Crystal record: WV3S7Te (P3m1)

This crystal was derived from WMo3S7Te (P3m1; itself made from MoS2 by substitution) by replacing Mo by V.

We optimised the atoms and lattice with plane-wave PBE+D3(BJ) in VASP, keeping the symmetry. We then ran r2SCAN (VASP) on the result.

Computing times, on virtual CPUs of a shared server
Method | k-points | One run
PBE+D3(BJ) (VASP) | 12×12×2 | 4.8 min on 12 CPUs
r2SCAN (VASP) | 12×12×2 | 24 min on 8 CPUs
One run is the wall time to compute the 12-atom cell from scratch, at fixed geometry with those k-points, plus any analysis of its bands, orbitals and charges, which differs between methods.

The density of states is a broadened average over interpolated bands, and can be 20% or more from the value at the Fermi level itself. The formation energy's elemental references include the S8 molecule. The spins were started parallel, and another order may lie lower.

The crystal is trigonal (P3m1). Its primitive cell in fractional coordinates:
a, b, c = 3.182, 3.182, 23.999 Å; α, β, γ = 90°, 90°, 120°
S 0 0 0.319
S 0.6667 0.3333 0.1994
S 0 0 0.4414
S 0.6667 0.3333 0.069
S 0 0 0.7995
S 0.6667 0.3333 0.6816
S 0.6667 0.3333 0.5593
V 0.6667 0.3333 0.3804
V 0 0 0.6202
V 0.6667 0.3333 0.8571
Te 0 0 0.9388
W 0 0 0.1342

Property | PBE+D3(BJ) | r2SCAN
Formation energy (eV/atom) | −0.874 | n/a
Spin moment per atom (μB) | 0.20 | 0.23
Volume per atom (Å³) | 17.54 | n/a
Density of states within 0.4 eV of E_F (states/eV per atom) | 0.43 | 0.24

It has no band gap in PBE+D3(BJ), and the states at the Fermi level are mainly V d.